Relaxed structures: CaCO3

In CaCO3, a fraction x of the Ca atoms was replaced by Cd. Every composition used one cell of 10 atoms with 2 of these sites, and the atoms and the lattice relaxed.

CaCO3 (R-3c), relaxed in PBE+D3 (Quantum ESPRESSO):
{"group": "R-3c", "cell": {"a": 5.027, "c": 17.091}, "sites": [["C", "6a", 0, 0, 0.25], ["Ca", "6b", 0, 0, 0], ["O", "18e", 0, 0.2578, 0.25]]}

CaCdC2O6 (R-3), relaxed in PBE+D3 (Quantum ESPRESSO):
{"group": "R-3", "cell": {"a": 5.016, "c": 16.75}, "sites": [["C", "6c", 0, 0, 0.2523], ["Ca", "3b", 0, 0, 0.5], ["Cd", "3a", 0, 0, 0], ["O", "18f", 0.0021, 0.2594, 0.2516]]}

CaCdC2O6 (R-3), relaxed in r2SCAN+rVV10 (VASP):
{"group": "R-3", "cell": {"a": 4.985, "c": 16.426}, "sites": [["C", "6c", 0, 0, 0.2526], ["Ca", "3b", 0, 0, 0.5], ["Cd", "3a", 0, 0, 0], ["O", "18f", 0.0009, 0.2594, 0.7481]]}

CaCdC2O6 (R-3), relaxed in PBEsol+D3 (SIESTA):
{"group": "R-3", "cell": {"a": 4.978, "c": 16.278}, "sites": [["C", "6c", 0, 0, 0.2527], ["Ca", "3b", 0, 0, 0.5], ["Cd", "3a", 0, 0, 0], ["O", "18f", 0.0024, 0.2631, 0.252]]}
